Relaxed structures: SrMgH4

The amount of K in SrMgH4 was varied, by putting it in place of one Sr atom in cells of 72, 48 and 24 atoms. In each cell the atoms and the lattice relaxed.

SrMgH4 (Cmc21), relaxed in r2SCAN (our DFT code):
{"group": "Cmc2_1", "cell": {"a": 3.956, "b": 13.515, "c": 5.563}, "sites": [["H", "4a", 0, 0.075, 0.075], ["H", "4a", 0, 0.3, 0.7477], ["H", "4a", 0, 0.334, 0.2695], ["H", "4a", 0, 0.4615, 0.8873], ["Mg", "4a", 0, 0.4154, 0.5459], ["Sr", "4a", 0, 0.1514, 0.5014]]}

SrMgH4 (Cmc21), relaxed in AM05 (ABINIT):
{"group": "Cmc2_1", "cell": {"a": 3.946, "b": 13.38, "c": 5.577}, "sites": [["H", "4a", 0, 0.0721, 0.0811], ["H", "4a", 0, 0.2987, 0.7473], ["H", "4a", 0, 0.3331, 0.2657], ["H", "4a", 0, 0.4583, 0.8911], ["Mg", "4a", 0, 0.4156, 0.544], ["Sr", "4a", 0, 0.151, 0.4976]]}

K substituting for Sr in SrMgH4 (Cmc21), 8.33% K, relaxed in r2SCAN (our DFT code):
72
Lattice="5.9603 -6.7453 -5.5718 -5.9603 6.7263 -5.5488 5.9603 6.7263 -5.5488" pbc="T T T"
H 3.985 7.225 -14.513
Mg 3.966 5.574 -13.63
H 5.953 5.662 -13.504
H 3.92 4.029 -12.502
H 1.987 10.75 -12.468
H 1.987 2.254 -12.372
H 7.947 4.072 -12.429
H 5.82 2.339 -12.28
H 4.035 6.208 -11.753
Sr 1.987 4.745 -11.055
Sr 5.962 4.669 -11.103
Sr 0.002 11.444 -11.076
H 1.987 7.615 -10.893
Mg 0.013 7.878 -10.854
Mg 3.96 7.878 -10.854
Mg 1.987 1.119 -10.841
Mg 5.959 1.141 -10.848
Mg 9.935 1.141 -10.848
H 0.008 0.923 -10.646
H 3.966 0.923 -10.646
H 7.947 0.978 -10.646
H -0.089 9.43 -9.768
H 1.987 2.681 -9.714
H 5.969 2.673 -9.668
H -0.022 4.375 -9.607
H 3.995 4.375 -9.607
H 7.947 4.436 -9.606
H 5.949 0.499 -8.964
H -0.123 7.15 -9.048
H 4.096 7.15 -9.048
H 1.987 0.517 -8.923
Sr 0.002 2.003 -8.288
Sr 3.972 2.003 -8.288
Sr 7.947 1.979 -8.274
Sr -1.976 8.763 -8.338
K 1.987 8.682 -8.228
Mg 1.987 -1.19 -8.097
Mg 5.968 -1.152 -8.081
Mg -0.017 5.549 -8.107
Mg 3.991 5.549 -8.107
H 3.981 -1.065 -7.955
H 1.987 5.557 -8.028
H 7.947 -0.953 -7.892
H -2 5.665 -7.917
H 5.974 5.665 -7.917
H 6.014 -2.697 -6.953
H -0.018 4.032 -6.927
H 3.992 4.032 -6.927
H -1.988 2.267 -6.844
H 1.987 2.327 -6.825
H 5.961 2.267 -6.844
H 4.114 -4.387 -6.731
H 1.987 -0.483 -6.222
H 5.898 -0.518 -6.205
H -3.974 6.241 -6.22
H 0.03 6.259 -6.241
H 3.944 6.259 -6.241
Sr 3.972 -2.058 -5.555
Sr 1.987 4.697 -5.58
Sr -1.989 4.718 -5.527
Mg 1.987 1.16 -5.322
H 0.022 1.071 -5.218
H 3.951 1.071 -5.218
H -1.897 2.704 -4.22
H 1.987 2.706 -4.158
H 3.965 -4.053 -4.12
H 0.035 4.493 -4.051
H 3.939 4.493 -4.051
H -3.974 4.59 -4.117
H 1.987 0.495 -3.438
Sr -0.01 2.037 -2.789
Mg 1.987 -1.166 -2.532

K substituting for Sr in SrMgH4 (Cmc21), 8.33% K, relaxed in PBEsol (our DFT code):
72
Lattice="5.933 -6.6254 -5.5308 -5.933 6.6047 -5.5054 5.933 6.6047 -5.5054" pbc="T T T"
H 3.964 7.138 -14.377
Mg 3.946 5.466 -13.536
H 5.927 5.594 -13.38
H 3.909 3.929 -12.387
H 1.978 10.537 -12.35
H 1.978 2.254 -12.294
H 7.911 3.969 -12.313
H 5.796 2.329 -12.212
H 4.013 6.057 -11.641
Sr 5.934 4.602 -11.021
Sr 1.978 4.663 -10.98
Sr -0.002 11.255 -11.005
Mg 1.978 1.103 -10.767
Mg 5.934 1.125 -10.777
Mg 9.887 1.125 -10.777
H 1.978 7.459 -10.825
Mg 0.016 7.748 -10.787
Mg 3.939 7.748 -10.787
H 0.005 0.866 -10.546
H 3.95 0.866 -10.546
H 7.911 0.911 -10.543
H -0.095 9.287 -9.677
H 5.943 2.648 -9.578
H 1.978 2.651 -9.618
H -0.021 4.248 -9.558
H 3.977 4.248 -9.558
H 7.911 4.308 -9.551
H -0.118 7.056 -8.966
H 4.073 7.056 -8.966
H 5.924 0.533 -8.872
H 1.978 0.543 -8.834
Sr -1.97 8.592 -8.284
Sr 0.002 1.95 -8.231
Sr 3.954 1.95 -8.231
Sr 7.911 1.94 -8.219
K 1.978 8.525 -8.185
Mg -0.014 5.434 -8.063
Mg 3.97 5.434 -8.063
Mg 1.978 -1.18 -8.047
Mg 5.942 -1.138 -8.03
H 1.978 5.445 -7.967
H 3.962 -1.011 -7.875
H -1.989 5.589 -7.852
H 5.945 5.589 -7.852
H 7.911 -0.911 -7.812
H 5.98 -2.676 -6.881
H -0.019 3.933 -6.855
H 3.974 3.933 -6.855
H -1.977 2.273 -6.815
H 1.978 2.316 -6.797
H 5.933 2.273 -6.815
H 4.092 -4.276 -6.706
H 1.978 -0.521 -6.15
H -3.955 6.093 -6.162
H 0.029 6.107 -6.183
H 3.926 6.107 -6.183
H 5.876 -0.548 -6.135
Sr 3.954 -2.002 -5.516
Sr 1.978 4.624 -5.546
Sr -1.976 4.65 -5.499
Mg 1.978 1.144 -5.295
H 0.018 1.028 -5.166
H 3.937 1.028 -5.166
H -1.882 2.683 -4.171
H 3.945 -3.957 -4.073
H 1.978 2.681 -4.111
H -3.955 4.483 -4.117
H 0.034 4.38 -4.041
H 3.921 4.38 -4.041
H 1.978 0.526 -3.397
Sr -0.008 1.988 -2.779
Mg 1.978 -1.153 -2.529

K substituting for Sr in SrMgH4 (Cmc21), 12.5% K, relaxed in r2SCAN (our DFT code):
48
Lattice="1.9902 6.702 -5.5447 -1.9885 -6.7374 -5.587 -5.9675 6.7195 0.0223" pbc="T T T"
H -1.877 2.666 -9.791
H -3.958 4.566 -9.68
H -1.918 0.404 -9.063
H -3.997 7.226 -8.918
K -3.977 1.945 -8.259
Sr -0.034 1.979 -8.314
Mg -1.995 -1.198 -8.128
Mg -3.979 5.532 -8.082
H -5.97 5.635 -7.934
H -1.981 5.723 -7.91
H -1.972 -2.704 -6.946
H -0.016 4.013 -6.931
H -3.962 4.073 -6.853
H -4.018 9.029 -6.812
H -6.061 2.362 -6.701
H -1.903 2.377 -6.709
H -5.913 -0.465 -6.294
H -2.038 -0.469 -6.27
H -4.024 6.23 -6.213
H 0.041 6.198 -6.205
Sr -3.974 -2.04 -5.581
Sr -5.966 4.697 -5.529
Sr -1.992 4.714 -5.505
Sr -3.975 11.43 -5.504
H -1.983 7.667 -5.391
Mg -5.96 1.138 -5.279
Mg -2.003 1.155 -5.288
Mg -3.97 7.87 -5.296
Mg 0 7.854 -5.289
H -1.963 -5.811 -5.165
H -0.026 0.968 -5.165
H -3.982 0.963 -5.05
H -4.056 9.405 -4.195
H -1.987 -2.261 -4.066
H -5.983 2.684 -4.09
H -2.001 2.682 -4.09
H -3.998 4.348 -4.037
H 0.009 4.375 -4.047
H -4.059 7.124 -3.495
H -1.961 0.502 -3.405
Sr 0.04 2.008 -2.766
Sr -3.983 1.967 -2.685
Mg -1.982 -1.156 -2.529
Mg -3.976 5.526 -2.539
H -1.99 5.53 -2.454
H -5.968 5.656 -2.36
H -1.944 2.293 -1.275
H -3.996 4.014 -1.345

K substituting for Sr in SrMgH4 (Cmc21), 12.5% K, relaxed in PBEsol (our DFT code):
48
Lattice="1.9791 6.5879 -5.4933 -1.977 -6.6256 -5.5385 -5.9344 6.6068 0.0241" pbc="T T T"
H -1.863 2.645 -9.684
H -3.934 4.467 -9.623
H -1.905 0.436 -8.961
H -3.977 7.146 -8.807
K -3.956 1.915 -8.196
Sr -0.031 1.939 -8.246
Mg -1.979 -1.189 -8.071
Mg -3.957 5.43 -8.018
H -5.935 5.552 -7.848
H -1.972 5.645 -7.824
H -1.955 -2.686 -6.864
H -0.019 3.921 -6.843
H -3.941 3.976 -6.766
H -3.997 8.925 -6.774
H -6.027 2.353 -6.661
H -1.896 2.373 -6.673
H -5.884 -0.498 -6.227
H -2.02 -0.505 -6.195
H -4.003 6.08 -6.13
H 0.041 6.054 -6.13
Sr -3.95 -1.997 -5.545
Sr -5.934 4.62 -5.484
Sr -1.981 4.641 -5.462
Sr -3.953 11.246 -5.466
H -1.971 7.529 -5.366
Mg -1.992 1.14 -5.251
Mg -3.949 7.747 -5.263
Mg 0.002 7.731 -5.255
Mg -5.926 1.119 -5.238
H -1.952 -5.736 -5.099
H -0.025 0.946 -5.108
H -3.959 0.907 -4.983
H -1.979 -2.267 -4.053
H -4.035 9.273 -4.137
H -5.944 2.66 -4.031
H -1.994 2.661 -4.031
H -3.974 4.226 -4.026
H 0.011 4.26 -4.037
H -1.947 0.539 -3.351
H -4.04 7.044 -3.444
Sr 0.038 1.969 -2.751
Sr -3.959 1.925 -2.663
Mg -1.974 -1.143 -2.521
Mg -3.956 5.421 -2.534
H -1.978 5.429 -2.431
H -5.937 5.567 -2.334
H -1.929 2.301 -1.287
H -3.974 3.925 -1.31

K substituting for Sr in SrMgH4 (Cmc21), 25% K, relaxed in r2SCAN (our DFT code):
24
Lattice="3.9965 -0.0332 -5.583 -3.9947 -0.036 -5.5817 -1.9955 6.6854 0.0418" pbc="T T T"
K 0.004 1.855 -8.203
Mg 0.01 5.428 -8.116
H -1.996 5.463 -8.034
H -4.021 3.965 -6.903
H 0.032 4.02 -6.815
H -2.153 2.381 -6.732
H 2.162 2.409 -6.726
H -3.928 6.211 -6.287
H -0.064 6.241 -6.288
Sr -1.99 4.693 -5.539
Sr 2.002 4.726 -5.491
H -3.992 0.772 -5.275
Mg -2.022 1.141 -5.296
Mg 2.021 1.155 -5.309
H -0.006 0.956 -5.2
H -1.896 2.68 -4.168
H 1.889 2.679 -4.167
H -3.966 4.419 -4.1
H -0.021 4.335 -4.024
H -1.898 0.415 -3.487
H 1.898 0.407 -3.517
Sr -0.005 1.947 -2.763
Mg 0.001 5.502 -2.525
H -1.991 5.634 -2.33

K substituting for Sr in SrMgH4 (Cmc21), 25% K, relaxed in PBEsol (our DFT code):
24
Lattice="3.9836 -0.0374 -5.5053 -3.9816 -0.0427 -5.5038 -1.9869 6.5531 0.0485" pbc="T T T"
K 0.002 1.793 -8.105
Mg 0.013 5.272 -8.008
H -1.986 5.319 -7.924
H -2.12 2.4 -6.667
H 2.131 2.436 -6.666
H -4.006 3.835 -6.743
H 0.035 3.894 -6.661
H -3.92 6.062 -6.185
H -0.054 6.094 -6.191
Sr -1.978 4.632 -5.443
Sr 1.994 4.666 -5.397
H -3.98 0.79 -5.264
Mg 2.003 1.166 -5.253
Mg -2.006 1.147 -5.236
H -0.004 0.904 -5.111
H -1.872 2.659 -4.065
H 1.866 2.657 -4.066
H -3.953 4.256 -4.067
H -0.02 4.177 -3.987
H 1.907 0.409 -3.466
H -1.908 0.413 -3.435
Sr -0.004 1.861 -2.699
Mg 0.004 5.352 -2.494
H -1.983 5.53 -2.299

K substituting for Sr in SrMgH4 (Cmc21), 25% K, relaxed in AM05 (ABINIT):
24
Lattice="3.9951 -0.0404 -5.5764 -3.9938 -0.0449 -5.5754 -1.9935 6.6247 0.0517" pbc="T T T"
K 0.002 1.827 -8.204
Mg 0.016 5.352 -8.111
H -1.992 5.389 -8.001
H -4.021 3.889 -6.866
H 0.036 3.952 -6.776
H -2.158 2.384 -6.739
H 2.169 2.42 -6.735
H -3.931 6.113 -6.256
H -0.057 6.145 -6.255
Sr -1.987 4.658 -5.538
Sr 2.001 4.695 -5.488
H -3.992 0.738 -5.263
Mg -2.024 1.13 -5.295
Mg 2.019 1.149 -5.313
H -0.006 0.908 -5.174
H -1.88 2.675 -4.155
H 1.872 2.674 -4.154
H -3.963 4.352 -4.118
H -0.022 4.259 -4.035
H -1.898 0.437 -3.459
H 1.896 0.432 -3.492
Sr -0.005 1.914 -2.771
Mg 0.001 5.435 -2.526
H -1.989 5.594 -2.303
